Monoclinic Na2Ni2O3F2 from first principles

The starting structure is that of K2Al2O3F2 (C2/m), with Al replaced by Ni, and K replaced by Na.

VASP relaxed the atoms and the lattice in PBE+U, with PBE PAW potentials (O, F, Na_pv, Ni_pv), a 520 eV cutoff, Gaussian smearing of 0.05 eV, U = 6.2 eV on Ni d and 4×4×4 k-points along the computed cell's own vectors. r2SCAN was run once at that geometry, with no U, from the same starting spins. The spins are collinear and spin–orbit coupling is left out, so no moment has an orbital part. An atom's moment is the part within a sphere round it, so the atoms' moments needn't add up to the cell's. In a test, such moments on V to Ni lay typically 0.2 to 0.4 μB from measured ordered moments. In a test, a search of spin orders like the one below ended with antiparallel spins for three in four known antiferromagnets, and with parallel ones for seven in eight ferromagnets.

Computing times, on virtual CPUs of a shared server
Method | k-points | Work | Runs | Total CPU time
PBE+U (VASP) | 4×4×4 | 1 cell of 18 atoms, relaxed | 30 | 18 h
r2SCAN (VASP) | 4×4×4 | 1 cell of 18 atoms, fixed geometry | 1 | 80 min
A total includes any relaxation, mostly from another method's geometry, and further runs for band edges, spin states, other properties or references, whose cells and meshes can differ.

A machine-learned potential finds that the relaxed structure, once disturbed, distorts and gains about 43 meV per atom or more. The PBE+U formation energy is against the pure elements, each relaxed by the same method but with no U on Ni. It includes the fitted corrections of Wang et al. (2021) that the Materials Project uses: −0.687 eV for each O, −0.462 eV for each F and −2.541 eV for each Ni. In a test on known compounds, such values lay typically 0.05 eV per atom from measured enthalpies, and over 0.18 in one case of ten. It doesn't show whether the crystal is stable against other compounds.

The crystal is monoclinic, C2 (No. 5), with a = 11.496 Å, b = 8.006 Å, c = 5.826 Å, β = 91.5°. These and the sites are of the conventional cell, and the computed one has 18 atoms.

Element | Site | Position | Spin moment in PBE+U (μB) | Spin moment in r2SCAN (μB)
O | 4c | 0.2578, 0.2868, 0.0620 | 0.02 | 0.04
O | 4c | 0.1094, 0.9989, 0.2621 | −0.01 | −0.02
O | 2a | 0, 0.6893, 0 | 0.36 | 0.42
O | 2a | 0, 0.3080, 0 | −0.36 | −0.42
F | 4c | 0.3556, 0.1669, 0.5894 | 0.07 | 0.10
F | 4c | 0.1240, 0.3235, 0.4537 | −0.07 | −0.10
Na | 4c | 0.2962, 0.4647, 0.3869 | 0.00 | 0.00
Na | 4c | 0.4306, 0.0039, 0.2734 | 0.00 | 0.00
Ni | 4c | 0.1253, 0.7950, 0.1344 | 2.04 | 1.82
Ni | 4c | 0.1198, 0.2117, 0.1645 | −2.05 | −1.84

Property | Method and value
Net spin moment of the 18-atom cell | PBE+U gives 0.00 μB, r2SCAN gives 0.00 μB
Formation energy | PBE+U gives −1.602 eV/atom
Volume | PBE+U gives 14.89 Å³ per atom

In PBE+U the state given has antiparallel spins that cancel, and a gap at the computed k-points. Its spins started with sizes of 3 μB on Ni. The crystal was first relaxed from a start with parallel spins, and two other patterns of signs were then tried at that geometry. The lower lay 142 meV per atom of Ni below the first state, so it was relaxed in its turn and is the one given. The first had parallel spins, with a net moment of 12.00 μB for this cell. An order that wasn't tried may lie lower. The relaxation kept the symmetry of the atoms and their starting spins. Any distortions of under 0.02 Å were then averaged out. The crystal started in the space group C2/m and ended in C2. That change may belong to this one state at 0 K, and need not be seen in a sample.